Relaxed structures: Au9Ag2CuIn3

Hydrostatic pressure was applied to Au9Ag2CuIn3. The atoms and the lattice relaxed at each pressure.

Au9Ag2CuIn3 (P3m1), at 2 GPa, relaxed in PBE (Quantum ESPRESSO):
{"group": "P3m1", "cell": {"a": 4.564, "c": 16.852}, "sites": [["Ag", "1c", "2/3", "1/3", 0.4496], ["Ag", "1c", "2/3", "1/3", 0.7752], ["Au", "1a", 0, 0, 0.3482], ["Au", "1a", 0, 0, 0.649], ["Au", "1a", 0, 0, 0.999], ["Au", "1b", "1/3", "2/3", 0.0611], ["Au", "1b", "1/3", "2/3", 0.4049], ["Au", "1b", "1/3", "2/3", 0.7123], ["Au", "1c", "2/3", "1/3", 0.279], ["Au", "1c", "2/3", "1/3", 0.6077], ["Au", "1c", "2/3", "1/3", 0.9382], ["Cu", "1b", "1/3", "2/3", 0.5576], ["In", "1b", "1/3", "2/3", 0.2299], ["In", "1b", "1/3", "2/3", 0.8759], ["In", "1c", "2/3", "1/3", 0.1123]]}

Au9Ag2CuIn3 (P3m1), at 4 GPa, relaxed in PBE (Quantum ESPRESSO):
{"group": "P3m1", "cell": {"a": 4.536, "c": 16.747}, "sites": [["Ag", "1c", "2/3", "1/3", 0.4499], ["Ag", "1c", "2/3", "1/3", 0.7756], ["Au", "1a", 0, 0, 0.3478], ["Au", "1a", 0, 0, 0.6494], ["Au", "1a", 0, 0, 0.999], ["Au", "1b", "1/3", "2/3", 0.0608], ["Au", "1b", "1/3", "2/3", 0.4044], ["Au", "1b", "1/3", "2/3", 0.7124], ["Au", "1c", "2/3", "1/3", 0.2792], ["Au", "1c", "2/3", "1/3", 0.6078], ["Au", "1c", "2/3", "1/3", 0.9386], ["Cu", "1b", "1/3", "2/3", 0.5571], ["In", "1b", "1/3", "2/3", 0.2292], ["In", "1b", "1/3", "2/3", 0.8759], ["In", "1c", "2/3", "1/3", 0.1129]]}

Au9Ag2CuIn3 (P3m1), at 6 GPa, relaxed in PBE (Quantum ESPRESSO):
{"group": "P3m1", "cell": {"a": 4.51, "c": 16.652}, "sites": [["Ag", "1c", "2/3", "1/3", 0.4502], ["Ag", "1c", "2/3", "1/3", 0.776], ["Au", "1a", 0, 0, 0.3475], ["Au", "1a", 0, 0, 0.6496], ["Au", "1a", 0, 0, 0.999], ["Au", "1b", "1/3", "2/3", 0.0606], ["Au", "1b", "1/3", "2/3", 0.4039], ["Au", "1b", "1/3", "2/3", 0.7124], ["Au", "1c", "2/3", "1/3", 0.2794], ["Au", "1c", "2/3", "1/3", 0.6078], ["Au", "1c", "2/3", "1/3", 0.939], ["Cu", "1b", "1/3", "2/3", 0.5567], ["In", "1b", "1/3", "2/3", 0.2286], ["In", "1b", "1/3", "2/3", 0.8758], ["In", "1c", "2/3", "1/3", 0.1134]]}

Au9Ag2CuIn3 (P3m1), at 8 GPa, relaxed in PBE (Quantum ESPRESSO):
{"group": "P3m1", "cell": {"a": 4.486, "c": 16.567}, "sites": [["Ag", "1c", "2/3", "1/3", 0.4504], ["Ag", "1c", "2/3", "1/3", 0.7762], ["Au", "1a", 0, 0, 0.3473], ["Au", "1a", 0, 0, 0.6499], ["Au", "1a", 0, 0, 0.999], ["Au", "1b", "1/3", "2/3", 0.0603], ["Au", "1b", "1/3", "2/3", 0.4036], ["Au", "1b", "1/3", "2/3", 0.7125], ["Au", "1c", "2/3", "1/3", 0.2795], ["Au", "1c", "2/3", "1/3", 0.6079], ["Au", "1c", "2/3", "1/3", 0.9392], ["Cu", "1b", "1/3", "2/3", 0.5564], ["In", "1b", "1/3", "2/3", 0.2281], ["In", "1b", "1/3", "2/3", 0.8758], ["In", "1c", "2/3", "1/3", 0.1138]]}
